Relaxed structures: SrClBr

One point defect at a time was put into SrClBr: Cl vacancy (4-fold site); Br vacancy (3-fold site); Sr vacancy (next to 4 Br and 3 Cl). The perfect cell has 24 atoms. Its lattice was held, and the atoms relaxed.

SrClBr (Pm), relaxed in r2SCAN (VASP):
{"group": "Pm", "cell": {"a": 5.661, "b": 4.701, "c": 7.595, "beta": 106.77}, "sites": [["Br", "1a", 0.5634, 0, 0.1672], ["Br", "1b", 0.1201, 0.5, 0.7821], ["Cl", "1a", 0.5857, 0, 0.6595], ["Cl", "1b", 0.0885, 0.5, 0.2723], ["Sr", "1a", 0.998, 0, 0.9994], ["Sr", "1b", 0.6511, 0.5, 0.4528]]}

SrClBr (Pm), relaxed in PBEsol (Quantum ESPRESSO):
{"group": "Pm", "cell": {"a": 5.594, "b": 4.642, "c": 7.495, "beta": 106.88}, "sites": [["Br", "1a", 0.5626, 0, 0.1672], ["Br", "1b", 0.1215, 0.5, 0.7825], ["Cl", "1a", 0.5858, 0, 0.6595], ["Cl", "1b", 0.0875, 0.5, 0.2718], ["Sr", "1a", 0.997, 0, 0.9994], ["Sr", "1b", 0.6524, 0.5, 0.4529]]}

A neutral Cl vacancy (4-fold site) in SrClBr (Pm), 24-atom cell, spin-polarized, relaxed in r2SCAN (VASP):
23
Lattice="-3.4697 -4.7009 -7.2715 3.4697 -4.7009 7.2715 -7.8527 0 7.2718" pbc="T T T"
Cl -7.28 -4.746 -2.451
Cl -1.597 -4.694 -2.477
Sr -5.652 -4.702 -0.009
Br -2.814 -4.752 1.244
Br -8.495 -4.685 1.217
Cl -5.794 -7.051 1.964
Cl -5.723 -2.35 1.966
Cl -0.099 -2.35 1.964
Sr -8.657 -7.051 3.288
Sr -8.596 -2.35 3.293
Sr -2.93 -2.35 3.279
Sr -3.109 -7.051 3.353
Cl -3.81 -4.656 4.82
Cl 1.873 -4.707 4.794
Br -1.053 -7.051 5.64
Br -6.68 -7.051 5.663
Br -6.685 -2.35 5.692
Br -1.008 -2.35 5.684
Sr -7.855 -9.393 7.259
Sr -7.855 -4.71 7.259
Sr -2.182 -4.7 7.263
Br -5.025 -4.717 8.488
Br 0.655 -4.65 8.515

A neutral Cl vacancy (4-fold site) in SrClBr (Pm), 24-atom cell, spin-polarized, relaxed in PBEsol (Quantum ESPRESSO):
23
Lattice="-3.4232 -4.6423 -7.1701 3.4232 -4.6423 7.1701 -7.7644 0 7.1785" pbc="T T T"
Cl -7.191 -4.686 -2.414
Cl -1.576 -4.628 -2.449
Sr -5.592 -4.644 -0.004
Sr -0.014 -4.643 -0.016
Br -2.786 -4.695 1.228
Br -8.403 -4.624 1.205
Cl -5.732 -6.963 1.942
Cl -5.659 -2.321 1.941
Cl -0.107 -2.321 1.933
Sr -2.89 -2.321 3.237
Sr -8.549 -6.963 3.251
Sr -3.063 -6.963 3.309
Sr -8.468 -2.321 3.256
Cl 1.847 -4.656 4.722
Cl -3.768 -4.598 4.756
Br -6.61 -6.963 5.606
Br -1.038 -6.963 5.567
Br -6.591 -2.321 5.627
Br -0.992 -2.321 5.612
Sr -2.169 -4.641 7.166
Sr 3.409 -4.641 7.154
Br -4.98 -4.661 8.375
Br 0.637 -4.59 8.398

A neutral Br vacancy (3-fold site) in SrClBr (Pm), 24-atom cell, spin-polarized, relaxed in r2SCAN (VASP):
23
Lattice="-3.4697 -4.7009 -7.2715 3.4697 -4.7009 7.2715 -7.8527 0 7.2718" pbc="T T T"
Sr -3.482 -4.701 -7.258
Cl -7.252 -4.718 -2.505
Cl -1.616 -4.68 -2.468
Sr -5.675 -4.622 -0.056
Sr -0.012 -4.701 0.014
Br -8.494 -4.692 1.218
Br -2.849 -4.687 1.185
Cl -5.764 -7.051 1.98
Cl -5.726 -2.35 1.996
Cl -0.082 -2.35 1.991
Cl -0.121 -7.051 2.059
Sr -8.614 -7.051 3.294
Sr -3.008 -7.051 3.315
Sr -8.593 -2.35 3.29
Sr -2.931 -2.35 3.276
Cl -3.782 -4.683 4.767
Cl 1.853 -4.722 4.804
Br -6.71 -7.051 5.71
Br -6.695 -2.35 5.707
Br -1.045 -2.35 5.701
Sr -2.205 -4.78 7.215
Br -5.024 -4.709 8.489
Br 0.621 -4.715 8.457

A neutral Br vacancy (3-fold site) in SrClBr (Pm), 24-atom cell, spin-polarized, relaxed in PBEsol (Quantum ESPRESSO):
23
Lattice="-3.4232 -4.6423 -7.1701 3.4232 -4.6423 7.1701 -7.7644 0 7.1785" pbc="T T T"
Cl -7.15 -4.653 -2.465
Cl -1.596 -4.623 -2.432
Sr -5.617 -4.577 -0.04
Sr -0.019 -4.642 0.011
Br -8.401 -4.636 1.21
Br -2.822 -4.627 1.17
Cl -5.702 -6.963 1.954
Cl -0.126 -6.963 2.02
Cl -5.664 -2.321 1.963
Cl -0.088 -2.321 1.959
Sr -2.89 -2.321 3.234
Sr -8.511 -6.963 3.261
Sr -2.962 -6.963 3.257
Sr -8.491 -2.321 3.255
Cl 1.828 -4.662 4.738
Cl -3.727 -4.632 4.705
Br -6.624 -6.963 5.639
Br -6.61 -2.321 5.634
Br -1.029 -2.321 5.63
Sr -2.194 -4.707 7.13
Sr 3.404 -4.643 7.181
Br 0.601 -4.658 8.34
Br -4.978 -4.649 8.38

A neutral Sr vacancy (next to 4 Br and 3 Cl) in SrClBr (Pm), 24-atom cell, relaxed in r2SCAN (VASP):
23
Lattice="-3.4697 -4.7009 -7.2715 3.4697 -4.7009 7.2715 -7.8527 0 7.2718" pbc="T T T"
Cl -7.326 -4.701 -2.513
Cl -1.641 -4.701 -2.527
Sr -5.827 -4.701 -0.027
Sr -0.266 -4.701 0.137
Br -8.696 -4.701 1.024
Br -3.055 -4.701 1.214
Cl -5.89 -7.039 1.969
Cl -5.89 -2.362 1.969
Cl -0.167 -6.732 2.189
Cl -0.167 -2.67 2.189
Sr -8.755 -6.907 3.025
Sr -8.755 -2.495 3.025
Sr -2.978 -7.078 3.248
Sr -2.978 -2.324 3.248
Cl -3.852 -4.701 4.819
Br -6.893 -6.988 5.522
Br -6.893 -2.414 5.522
Br -1.087 -7.064 5.706
Br -1.087 -2.338 5.706
Sr -2.174 -4.701 7.307
Br -5.134 -4.701 8.443
Br 0.653 -4.701 8.473
Cl -3.743 -4.701 12.75

A neutral Sr vacancy (next to 4 Br and 3 Cl) in SrClBr (Pm), 24-atom cell, relaxed in PBEsol (Quantum ESPRESSO):
23
Lattice="-3.4232 -4.6423 -7.1701 3.4232 -4.6423 7.1701 -7.7644 0 7.1785" pbc="T T T"
Cl -7.238 -4.642 -2.471
Cl -1.614 -4.642 -2.488
Sr -5.766 -4.642 -0.018
Sr -0.266 -4.642 0.139
Br -8.606 -4.642 1.009
Br -3.024 -4.642 1.205
Cl -5.829 -6.949 1.939
Cl -5.829 -2.335 1.939
Cl -0.169 -6.651 2.161
Cl -0.169 -2.634 2.161
Sr -8.646 -6.82 2.988
Sr -8.646 -2.465 2.988
Sr -2.943 -6.99 3.212
Sr -2.943 -2.295 3.212
Cl -3.81 -4.642 4.76
Br -6.797 -6.885 5.442
Br -6.797 -2.399 5.442
Br -1.076 -6.98 5.633
Br -1.076 -2.305 5.633
Sr -2.161 -4.642 7.21
Br -5.087 -4.642 8.327
Br 0.63 -4.642 8.361
Cl -3.695 -4.642 12.577
